Relaxed structures: GeS2

In a sheet of GeS2, every Ge atom was replaced by Si or Sn. Each began in the structure of GeS2, and the atoms and the in-plane lattice relaxed within its symmetry.

A sheet of SnS2, relaxed in PBEsol (GPAW):
3
Lattice="0 3.7151 0 -3.7151 0 0 0 0 16.0554" pbc="T T F"
S -1.858 0 6.489
Sn -1.858 1.858 8.028
S 0 1.858 9.566

A sheet of SnS2, relaxed in LAK (VASP):
3
Lattice="0 3.7887 0 -3.7887 0 0 0 0 16.0554" pbc="T T F"
S -1.894 0 6.512
Sn -1.894 1.894 8.028
S 0 1.894 9.544

A sheet of SiS2, held on the lattice of GeS2, relaxed in PBEsol (GPAW):
3
Lattice="0 3.4631 0 -3.4631 0 0 0 0 15.8543" pbc="T T F"
S -1.732 0 6.602
Si -1.732 1.732 7.927
S 0 1.732 9.252
